Relaxed structures: Pb2Sn2SSe3

In Pb2Sn2SSe3, every Pb atom was replaced by Mg, Ge or Cd. Each began in the structure of Pb2Sn2SSe3, and the atoms and the lattice relaxed within its symmetry.

Pb2Sn2SSe3 (Pmm2), relaxed in HISS:
{"group": "Pmm2", "cell": {"a": 4.236, "b": 6.051, "c": 8.671}, "sites": [["Pb", "1a", 0, 0, 0.5083], ["Pb", "1d", 0.5, 0.5, 0.7603], ["S", "1c", 0.5, 0, 0.2282], ["Se", "1b", 0, 0.5, 0.4834], ["Se", "1b", 0, 0.5, 0.9995], ["Se", "1c", 0.5, 0, 0.7399], ["Sn", "1a", 0, 0, 0.0251], ["Sn", "1d", 0.5, 0.5, 0.2552]]}

Mg2Sn2SSe3 (Pmm2), unstable to distortion according to a learned potential, relaxed in PBEsol:
{"group": "Pmm2", "cell": {"a": 3.973, "b": 5.752, "c": 8.067}, "sites": [["Mg", "1a", 0, 0, 0.4915], ["Mg", "1d", 0.5, 0.5, 0.7455], ["S", "1c", 0.5, 0, 0.2829], ["Se", "1b", 0, 0.5, 0.5163], ["Se", "1b", 0, 0.5, 0.9729], ["Se", "1c", 0.5, 0, 0.7355], ["Sn", "1a", 0, 0, 0], ["Sn", "1d", 0.5, 0.5, 0.2554]]}

Mg2Sn2SSe3 (Pmm2), unstable to distortion according to a learned potential, relaxed in HISS:
{"group": "Pmm2", "cell": {"a": 3.978, "b": 5.764, "c": 8.236}, "sites": [["Mg", "1a", 0, 0, 0.4844], ["Mg", "1d", 0.5, 0.5, 0.7492], ["S", "1c", 0.5, 0, 0.2934], ["Se", "1b", 0, 0.5, 0.5169], ["Se", "1b", 0, 0.5, 0.9681], ["Se", "1c", 0.5, 0, 0.7378], ["Sn", "1a", 0, 0, 0.9864], ["Sn", "1d", 0.5, 0.5, 0.2637]]}

Ge2Sn2SSe3 (Pmm2), unstable to distortion according to a learned potential, relaxed in PBEsol:
{"group": "Pmm2", "cell": {"a": 4.007, "b": 5.723, "c": 8.135}, "sites": [["Ge", "1a", 0, 0, 0.5097], ["Ge", "1d", 0.5, 0.5, 0.7517], ["S", "1c", 0.5, 0, 0.2511], ["Se", "1b", 0, 0.5, 0.5051], ["Se", "1b", 0, 0.5, 0.9767], ["Se", "1c", 0.5, 0, 0.7297], ["Sn", "1a", 0, 0, 0.0181], ["Sn", "1d", 0.5, 0.5, 0.258]]}

Ge2Sn2SSe3 (Pmm2), unstable to distortion according to a learned potential, relaxed in HISS:
{"group": "Pmm2", "cell": {"a": 3.935, "b": 5.811, "c": 8.745}, "sites": [["Ge", "1a", 0, 0, 0.5264], ["Ge", "1d", 0.5, 0.5, 0.7654], ["S", "1c", 0.5, 0, 0.2323], ["Se", "1b", 0, 0.5, 0.4923], ["Se", "1b", 0, 0.5, 0.9613], ["Se", "1c", 0.5, 0, 0.7195], ["Sn", "1a", 0, 0, 0.0289], ["Sn", "1d", 0.5, 0.5, 0.2739]]}

Cd2Sn2SSe3 (Pmm2), relaxed in PBEsol:
{"group": "Pmm2", "cell": {"a": 4.065, "b": 5.821, "c": 8.037}, "sites": [["Cd", "1a", 0, 0, 0.4902], ["Cd", "1d", 0.5, 0.5, 0.7491], ["S", "1c", 0.5, 0, 0.2649], ["Se", "1b", 0, 0.5, 0.5145], ["Se", "1b", 0, 0.5, 0.9882], ["Se", "1c", 0.5, 0, 0.7358], ["Sn", "1a", 0, 0, 0.0013], ["Sn", "1d", 0.5, 0.5, 0.2559]]}

Cd2Sn2SSe3 (Pmm2), relaxed in HISS:
{"group": "Pmm2", "cell": {"a": 4.084, "b": 5.859, "c": 8.187}, "sites": [["Cd", "1a", 0, 0, 0.4814], ["Cd", "1d", 0.5, 0.5, 0.7509], ["S", "1c", 0.5, 0, 0.2761], ["Se", "1b", 0, 0.5, 0.5149], ["Se", "1b", 0, 0.5, 0.9852], ["Se", "1c", 0.5, 0, 0.7415], ["Sn", "1a", 0, 0, 0.9897], ["Sn", "1d", 0.5, 0.5, 0.2603]]}

Cd2Sn2SSe3 (Pmm2), held on the lattice of Pb2Sn2SSe3, relaxed in r2SCAN:
{"group": "Pmm2", "cell": {"a": 4.253, "b": 6.083, "c": 8.659}, "sites": [["Cd", "1a", 0, 0, 0.4715], ["Cd", "1d", 0.5, 0.5, 0.7642], ["S", "1c", 0.5, 0, 0.3024], ["Se", "1b", 0, 0.5, 0.5053], ["Se", "1b", 0, 0.5, 0.9596], ["Se", "1c", 0.5, 0, 0.7473], ["Sn", "1a", 0, 0, 0.9674], ["Sn", "1d", 0.5, 0.5, 0.2825]]}

Cd2Sn2SSe3 (Pmm2), held on the lattice of Pb2Sn2SSe3, relaxed in PBEsol:
{"group": "Pmm2", "cell": {"a": 4.207, "b": 5.998, "c": 8.439}, "sites": [["Cd", "1a", 0, 0, 0.4747], ["Cd", "1d", 0.5, 0.5, 0.7555], ["S", "1c", 0.5, 0, 0.2884], ["Se", "1b", 0, 0.5, 0.5122], ["Se", "1b", 0, 0.5, 0.9761], ["Se", "1c", 0.5, 0, 0.7455], ["Sn", "1a", 0, 0, 0.9804], ["Sn", "1d", 0.5, 0.5, 0.2672]]}

Cd2Sn2SSe3 (Pmm2), held on the lattice of Pb2Sn2SSe3, relaxed in HISS:
{"group": "Pmm2", "cell": {"a": 4.231, "b": 6.051, "c": 8.69}, "sites": [["Cd", "1a", 0, 0, 0.4663], ["Cd", "1d", 0.5, 0.5, 0.7691], ["S", "1c", 0.5, 0, 0.3033], ["Se", "1b", 0, 0.5, 0.504], ["Se", "1b", 0, 0.5, 0.959], ["Se", "1c", 0.5, 0, 0.7484], ["Sn", "1a", 0, 0, 0.9642], ["Sn", "1d", 0.5, 0.5, 0.2857]]}
